Relaxed structures: Tl2ClBr

The Cl and Br atoms of Tl2ClBr were arranged in different patterns on the sites that they share. All patterns used one cell of 16 atoms with 8 of these sites, and the atoms and the lattice relaxed.

Tl2ClBr (P4/mmm), relaxed in PBEsol (GPAW):
{"group": "P4/mmm", "cell": {"a": 4.554, "c": 6.442}, "sites": [["Br", "1d", 0.5, 0.5, 0.5], ["Cl", "1a", 0, 0, 0], ["Tl", "1b", 0, 0, 0.5], ["Tl", "1c", 0.5, 0.5, 0]]}
